Relaxed structures: Na2SrBe2F8

In Na2SrBe2F8, every Sr atom was replaced by Ca or Ba. Each began in the structure of Na2SrBe2F8, and the atoms and the lattice relaxed within its symmetry.

Na2CaBe2F8 (R-3m), unstable to distortion according to a learned potential, relaxed in PBEsol (GPAW):
{"group": "R-3m", "cell": {"a": 5.242, "c": 18.174}, "sites": [["Be", "6c", 0, 0, 0.4028], ["Ca", "3a", 0, 0, 0], ["F", "6c", 0, 0, 0.3176], ["F", "18h", 0.006, 0.503, 0.2366], ["Na", "6c", 0, 0, 0.197]]}

Na2CaBe2F8 (R-3m), unstable to distortion according to a learned potential, relaxed in r2SCAN (VASP):
{"group": "R-3m", "cell": {"a": 5.193, "c": 18.087}, "sites": [["Be", "6c", 0, 0, 0.4042], ["Ca", "3a", 0, 0, 0], ["F", "6c", 0, 0, 0.319], ["F", "18h", 0.0073, 0.5037, 0.2354], ["Na", "6c", 0, 0, 0.1977]]}

Na2BaBe2F8 (R-3m), unstable to distortion according to a learned potential, relaxed in PBEsol (GPAW):
{"group": "R-3m", "cell": {"a": 5.295, "c": 19.816}, "sites": [["Ba", "3a", 0, 0, 0], ["Be", "6c", 0, 0, 0.4128], ["F", "6c", 0, 0, 0.3322], ["F", "18h", 0.0124, 0.5062, 0.2281], ["Na", "6c", 0, 0, 0.1979]]}

Na2BaBe2F8 (R-3m), unstable to distortion according to a learned potential, relaxed in r2SCAN (VASP):
{"group": "R-3m", "cell": {"a": 5.251, "c": 19.8}, "sites": [["Ba", "3a", 0, 0, 0], ["Be", "6c", 0, 0, 0.4139], ["F", "6c", 0, 0, 0.3336], ["F", "18h", 0.0133, 0.5067, 0.2274], ["Na", "6c", 0, 0, 0.1966]]}

Na2BaBe2F8 (R-3m), held on the lattice of Na2SrBe2F8, relaxed in HSE06 (VASP):
{"group": "R-3m", "cell": {"a": 5.298, "c": 18.817}, "sites": [["Ba", "3a", 0, 0, 0], ["Be", "6c", 0, 0, 0.4126], ["F", "6c", 0, 0, 0.3288], ["F", "18h", 0.017, 0.5085, 0.2276], ["Na", "6c", 0, 0, 0.2004]]}

Na2BaBe2F8 (R-3m), held on the lattice of Na2SrBe2F8, relaxed in PBEsol (GPAW):
{"group": "R-3m", "cell": {"a": 5.272, "c": 18.753}, "sites": [["Ba", "3a", 0, 0, 0], ["Be", "6c", 0, 0, 0.4129], ["F", "6c", 0, 0, 0.3278], ["F", "18h", 0.0128, 0.5064, 0.2268], ["Na", "6c", 0, 0, 0.201]]}

Na2BaBe2F8 (R-3m), held on the lattice of Na2SrBe2F8, relaxed in r2SCAN (VASP):
{"group": "R-3m", "cell": {"a": 5.225, "c": 18.695}, "sites": [["Ba", "3a", 0, 0, 0], ["Be", "6c", 0, 0, 0.4138], ["F", "6c", 0, 0, 0.3287], ["F", "18h", 0.0139, 0.507, 0.2262], ["Na", "6c", 0, 0, 0.2007]]}
